Magnetic moments of V2Rh3Ge (P63/mmc)

The starting structure is that of Sc2Fe3Si (P63/mmc), with Sc replaced by V, Si replaced by Ge, and Fe replaced by Rh.

Method
VASP relaxed the atoms and the lattice in PBE, with PBE PAW potentials (V_pv, Ge_d, Rh_pv), a 520 eV cutoff, Gaussian smearing of 0.1 eV and 6×6×4 k-points along the computed cell's own vectors. The spins are collinear and spin–orbit coupling is left out, so no moment has an orbital part. An atom's moment is the part within a sphere round it, so the atoms' moments needn't add up to the cell's.

Computing times, on virtual CPUs of a shared Intel Xeon server
Method | k-points | Work | Runs | Total CPU time
PBE (VASP) | 6×6×4 | 1 cell of 12 atoms, relaxed | 8 | 5.9 h
A total includes any relaxation, mostly from another method's geometry, and further runs for band edges, spin states, other properties or references, whose cells and meshes can differ.

A machine-learned potential finds that the relaxed structure, once disturbed, distorts and gains about 71 meV per atom or more. The PBE formation energy is against the pure elements, each relaxed by the same method, and has no fitted corrections. In a test on known compounds, such values lay typically 0.05 eV per atom from measured enthalpies, and over 0.18 in one case of ten. It doesn't show whether the crystal is stable against other compounds.

Results
Net spin moment of the 12-atom cell: PBE gives 0.00 μB
Formation energy: PBE gives −0.211 eV/atom
Volume: PBE gives 14.69 Å³ per atom

In PBE the state given has no atom with a moment of 0.1 μB or more, and no gap or one of under 0.1 eV. Its spins started with sizes of 2.5 μB on V. The crystal was first relaxed from a start with parallel spins, and two other patterns of signs were then tried at that geometry. Both ended with much the same moments as the first. An order that wasn't tried may lie lower. The relaxation kept the symmetry of the atoms and their starting spins. Any distortions of under 0.02 Å were then averaged out.

Structure
The crystal is hexagonal, P63/mmc (No. 194), with a = 5.268 Å, c = 7.336 Å. These and the sites are of the conventional cell, and the computed one has 12 atoms.

Element | Site | Position | Spin moment in PBE (μB)
V | 4f | 2/3, 1/3, 0.0921 | 0.00
Ge | 2a | 0, 0, 0 | 0.00
Rh | 6h | 0.1743, 0.3487, 1/4 | 0.00